Relaxed structures: NaCoO2

Biaxial strain was applied to NaCoO2 in the (0001) plane. Positive strain is tensile. Indices refer to the conventional cell of the ordered crystal (R-3m). The atoms and the rest of the lattice relaxed, so that the only stress is the imposed one.

NaCoO2 (R-3m), -0.5% biaxial strain in the (0001) plane, relaxed in r2SCAN (VASP):
{"group": "R-3m", "cell": {"a": 2.87, "c": 15.496}, "sites": [["Co", "3b", 0, 0, 0.5], ["Na", "3a", 0, 0, 0], ["O", "6c", 0, 0, 0.2306]]}

NaCoO2 (R-3m), -0.5% biaxial strain in the (0001) plane, relaxed in PBEsol (GPAW):
{"group": "R-3m", "cell": {"a": 2.884, "c": 15.454}, "sites": [["Co", "3b", 0, 0, 0.5], ["Na", "3a", 0, 0, 0], ["O", "6c", 0, 0, 0.2294]]}

NaCoO2 (R-3m), -0.5% biaxial strain in the (0001) plane, relaxed in LDA (CP2K):
{"group": "R-3m", "cell": {"a": 2.84, "c": 15.173}, "sites": [["Co", "3b", 0, 0, 0.5], ["Na", "3a", 0, 0, 0], ["O", "6c", 0, 0, 0.2301]]}

NaCoO2 (R-3m), +0.5% biaxial strain in the (0001) plane, relaxed in r2SCAN (VASP):
{"group": "R-3m", "cell": {"a": 2.899, "c": 15.397}, "sites": [["Co", "3b", 0, 0, 0.5], ["Na", "3a", 0, 0, 0], ["O", "6c", 0, 0, 0.2304]]}

NaCoO2 (R-3m), +0.5% biaxial strain in the (0001) plane, relaxed in PBEsol (GPAW):
{"group": "R-3m", "cell": {"a": 2.913, "c": 15.347}, "sites": [["Co", "3b", 0, 0, 0.5], ["Na", "3a", 0, 0, 0], ["O", "6c", 0, 0, 0.2291]]}

NaCoO2 (R-3m), +0.5% biaxial strain in the (0001) plane, relaxed in LDA (CP2K):
{"group": "R-3m", "cell": {"a": 2.869, "c": 15.065}, "sites": [["Co", "3b", 0, 0, 0.5], ["Na", "3a", 0, 0, 0], ["O", "6c", 0, 0, 0.2297]]}

NaCoO2 (R-3m), +1% biaxial strain in the (0001) plane, relaxed in r2SCAN (VASP):
{"group": "R-3m", "cell": {"a": 2.913, "c": 15.348}, "sites": [["Co", "3b", 0, 0, 0.5], ["Na", "3a", 0, 0, 0], ["O", "6c", 0, 0, 0.2303]]}

NaCoO2 (R-3m), +1% biaxial strain in the (0001) plane, relaxed in PBEsol (GPAW):
{"group": "R-3m", "cell": {"a": 2.927, "c": 15.294}, "sites": [["Co", "3b", 0, 0, 0.5], ["Na", "3a", 0, 0, 0], ["O", "6c", 0, 0, 0.2289]]}

NaCoO2 (R-3m), +1% biaxial strain in the (0001) plane, other dimensions held, relaxed in r2SCAN (VASP):
{"group": "R-3m", "cell": {"a": 2.913, "c": 15.446}, "sites": [["Co", "3b", 0, 0, 0.5], ["Na", "3a", 0, 0, 0], ["O", "6c", 0, 0, 0.23]]}

NaCoO2 (R-3m), +1% biaxial strain in the (0001) plane, other dimensions held, relaxed in PBEsol (GPAW):
{"group": "R-3m", "cell": {"a": 2.927, "c": 15.4}, "sites": [["Co", "3b", 0, 0, 0.5], ["Na", "3a", 0, 0, 0], ["O", "6c", 0, 0, 0.2287]]}

NaCoO2 (R-3m), +1% biaxial strain in the (0001) plane, other dimensions held, relaxed in LDA (CP2K):
{"group": "R-3m", "cell": {"a": 2.883, "c": 15.118}, "sites": [["Co", "3b", 0, 0, 0.5], ["Na", "3a", 0, 0, 0], ["O", "6c", 0, 0, 0.2294]]}
